Monoclinic In4Ga4As7P from first principles

This crystal was modelled from InGaAs2 (Amm2; itself made from InAs by substitution) by replacing 12.5% of the As by P in an ordered pattern.

The geometry is from r2SCAN (our DFT code, 500 eV cutoff) under symmetry constraints. Values from PBE (our DFT code) and the machine-learned potential PET-OMAD-S+D3(BJ) follow a separate relaxation.

Computing times, on virtual CPUs of a shared Intel Xeon (Granite Rapids) server
Method | k-points | One run
r2SCAN (our DFT code) | 7×3×3 | 2.5 min on 4 CPUs
r2SCAN (VASP) | 7×3×3 | not given
PBE (our DFT code) | 7×3×3 | 3.4 min on 2 CPUs
revTPSS (VASP) | 7×3×3 | not given
PET-OMAD-S+D3(BJ) | n/a | under 1 s on 1 CPU
One run is the wall time to compute the 16-atom cell from scratch, at fixed geometry with those k-points, plus any analysis of its bands, orbitals and charges, which differs between methods.

The formation energy's elemental references include orthorhombic P.

The crystal is monoclinic (Pm). Its primitive cell in fractional coordinates:
a, b, c = 4.135, 10.152, 10.164 Å; α, β, γ = 109.48°, 90°, 90°
Ga 0.5 0.8822 0.3776
Ga 0 0.5082 0.248
Ga 0 0.2389 0.5045
Ga 0.5 0.3714 0.8751
P 0 0.9969 0.4846
As 0 0.7457 0.7462
As 0.5 0.882 0.1381
As 0 0.4852 0.9974
As 0.5 0.6322 0.361
As 0 0.2742 0.2742
As 0.5 0.3545 0.6266
As 0.5 0.1327 0.8761
In 0 0.0007 0.738
In 0 0.7463 0.004
In 0.5 0.6098 0.6125
In 0.5 0.1392 0.1362

At 0 K, PET-OMAD-S+D3(BJ) finds no imaginary vibration in a supercell of 64 atoms. Its r2SCAN energy of mixing from InGaAs2 and InGaP2 in the Amm2 structure is +4 meV/atom.

Method | Band gap (eV) | Formation energy (eV/atom) | Volume per atom (Å³) | Bulk modulus (GPa)
r2SCAN | 0.43 | −0.404 | 25.14 | n/a
PBE | 0.00 | −0.279 | 26.14 | n/a
PET-OMAD-S+D3(BJ) | n/a | −0.188 | 24.20 | 64

In r2SCAN the gap is direct; the valence edge is mainly As p; the conduction edge is mainly Ga s, As s and In s. The tight-binding model GFN1-xTB has no result, as it failed a test of convergence.